Relaxed structures: Mg2MnPd3

One point defect at a time was put into Mg2MnPd3: Mg-on-Mn antisite; Pd-on-Mn antisite; H interstitial. The perfect cell has 36 atoms. Its lattice was held, and the atoms relaxed.

A neutral Mg-on-Mn antisite in Mg2MnPd3 (P-3m1), 36-atom cell, spin-polarized, not the ground state, relaxed in PBEsol:
{"group": "P31m", "cell": {"a": 7.623, "c": 10.778}, "sites": [["Mg", "1a", 0, 0, 0.1687], ["Mg", "1a", 0, 0, 0.6658], ["Mg", "2b", "1/3", "2/3", 0.1685], ["Mg", "3c", 0, 0.3333, 0.8322], ["Mg", "3c", 0, 0.666, 0.0004], ["Mg", "3c", 0, 0.6662, 0.4993], ["Mn", "2b", "1/3", "2/3", 0.6649], ["Mn", "3c", 0, 0.3333, 0.3344], ["Pd", "1a", 0, 0, 0.4144], ["Pd", "1a", 0, 0, 0.9164], ["Pd", "2b", "1/3", "2/3", 0.4164], ["Pd", "2b", "1/3", "2/3", 0.9127], ["Pd", "3c", 0, 0.333, 0.0872], ["Pd", "3c", 0, 0.3366, 0.5821], ["Pd", "3c", 0, 0.6631, 0.7477], ["Pd", "3c", 0, 0.6664, 0.2533]]}

A neutral Pd-on-Mn antisite in Mg2MnPd3 (P-3m1), 36-atom cell, spin-polarized, not the ground state, relaxed in PBEsol:
{"group": "P31m", "cell": {"a": 7.623, "c": 10.778}, "sites": [["Mg", "1a", 0, 0, 0.168], ["Mg", "2b", "1/3", "2/3", 0.1691], ["Mg", "3c", 0, 0.3239, 0.8278], ["Mg", "3c", 0, 0.6649, 0.0004], ["Mg", "3c", 0, 0.6764, 0.5033], ["Mn", "2b", "1/3", "2/3", 0.6652], ["Mn", "3c", 0, 0.3352, 0.3342], ["Pd", "1a", 0, 0, 0.4099], ["Pd", "1a", 0, 0, 0.6654], ["Pd", "1a", 0, 0, 0.9207], ["Pd", "2b", "1/3", "2/3", 0.4175], ["Pd", "2b", "1/3", "2/3", 0.9127], ["Pd", "3c", 0, 0.3338, 0.0862], ["Pd", "3c", 0, 0.3434, 0.58], ["Pd", "3c", 0, 0.6567, 0.7493], ["Pd", "3c", 0, 0.6665, 0.2543]]}

A neutral H interstitial in Mg2MnPd3 (P-3m1), 36-atom cell, spin-polarized, not the ground state, relaxed in PBEsol:
37
Lattice="0 7.6228 0 -6.6015 -3.8114 0 0 0 10.7779" pbc="T T T"
H -5.516 -1.914 0.012
Mg -4.418 -0.012 0.012
Mg -0.012 -0.004 0.012
Mg -2.215 3.803 0.012
Pd -2.225 1.256 0.939
Pd -0.014 5.085 0.939
Pd -4.33 5.024 1.061
Mg -0.027 2.54 1.821
Mg -2.18 -1.258 1.852
Mg -4.416 2.492 1.852
Pd -2.216 3.804 2.744
Pd -4.414 -0.034 2.756
Pd -6.593 3.814 2.756
Mn -2.213 1.257 3.609
Mn -0.009 5.075 3.609
Mn -4.401 5.065 3.679
Pd -4.412 2.52 4.526
Pd -0.02 2.536 4.477
Pd -2.202 6.347 4.526
Mg -4.424 -0.022 5.401
Mg -0.007 0.005 5.401
Mg -2.215 3.803 5.401
Pd -2.228 1.26 6.276
Pd -4.41 5.071 6.324
Pd -0.019 5.086 6.276
Mn -0.029 2.541 7.123
Mn -2.217 -1.273 7.193
Mn -4.421 2.532 7.193
Pd -4.439 -0.019 8.046
Pd -0.017 0.017 8.046
Pd -2.215 3.803 8.058
Mg -2.25 1.242 8.949
Mg -0.015 5.114 8.949
Mg -4.404 5.067 8.981
Pd -0.1 2.582 9.74
Pd -2.206 -1.272 9.862
Pd -4.417 2.522 9.862
